Crystal record: Gd3In2As4 (Pnnm)

The starting structure is that of Ca3In2As4 (Pnnm), with Ca replaced by Gd.

VASP relaxed the atoms and the lattice in PBE+U, with PBE PAW potentials (As, In_d, Gd), a 520 eV cutoff, Gaussian smearing of 0.1 eV, U = 6 eV on Gd f and 5×2×7 k-points along the computed cell's own vectors. The spins are collinear and spin–orbit coupling is left out, so no moment has an orbital part. An atom's moment is the part within a sphere round it, so the atoms' moments needn't add up to the cell's. In a test, a search of spin orders like the one below ended with antiparallel spins for three in four known antiferromagnets, and with parallel ones for seven in eight ferromagnets.

Computing times, on virtual CPUs of a shared server
Method | k-points | Work | Runs | Total CPU time
PBE+U (VASP) | 5×2×7 | 1 cell of 18 atoms, relaxed | 10 | 49 h
A total includes any relaxation, mostly from another method's geometry, and further runs for band edges, spin states, other properties or references, whose cells and meshes can differ.

The atoms moved far, or the cell changed much in shape, as it relaxed. So its bonds may not be those of the starting structure. The PBE+U formation energy is against the pure elements, each relaxed by the same method, and has no fitted corrections. In a test on known compounds, such values lay typically 0.05 eV per atom from measured enthalpies, and over 0.18 in one case of ten. It doesn't show whether the crystal is stable against other compounds.

Net spin moment of the 18-atom cell: PBE+U gives 0.00 μB
Formation energy: PBE+U gives −0.851 eV/atom
Volume: PBE+U gives 27.16 Å³ per atom

In PBE+U the state given has antiparallel spins that cancel, and no gap or one of under 0.1 eV. Its spins started with sizes of 7 μB on Gd. The crystal was first relaxed from a start with parallel spins, and two other patterns of signs were then tried at that geometry. The lower lay 5 meV per atom of Gd below the first state, so it was relaxed in its turn and is the one given. The first had parallel spins, with a net moment of 42.09 μB for this cell. So small a difference leaves the true order open. The relaxation kept the symmetry of the atoms and their starting spins. Any distortions of under 0.02 Å were then averaged out.

The crystal is orthorhombic (Pnnm). Its 18-atom cell in JSON:
{"lattice_angstrom": [[5.9341, 0.0, 0.0], [0.0, 20.018, 0.0], [0.0, 0.0, 4.116]], "species": ["As", "As", "As", "As", "As", "As", "As", "As", "In", "In", "In", "In", "Gd", "Gd", "Gd", "Gd", "Gd", "Gd"], "fractional": [[0.1858, 0.9126, 0.5], [0.8142, 0.0874, 0.5], [0.3087, 0.2008, 0.0], [0.3142, 0.4126, 0.0], [0.8087, 0.2992, 0.5], [0.6913, 0.7992, 0.0], [0.6858, 0.5874, 0.0], [0.1913, 0.7008, 0.5], [0.8354, 0.3952, 0.0], [0.3354, 0.1048, 0.5], [0.1646, 0.6048, 0.0], [0.6646, 0.8952, 0.5], [0.1935, 0.8051, 0.0], [0.6935, 0.6949, 0.5], [0.8065, 0.1949, 0.0], [0.3065, 0.3051, 0.5], [0.0, 0.0, 0.0], [0.5, 0.5, 0.5]]}

Spin moments in μB, in the same order of atoms:
PBE+U: 0.00 0.00 0.00 0.00 0.00 0.00 0.00 0.00 −0.01 0.01 −0.01 0.01 6.89 −6.89 6.89 −6.89 −6.90 6.90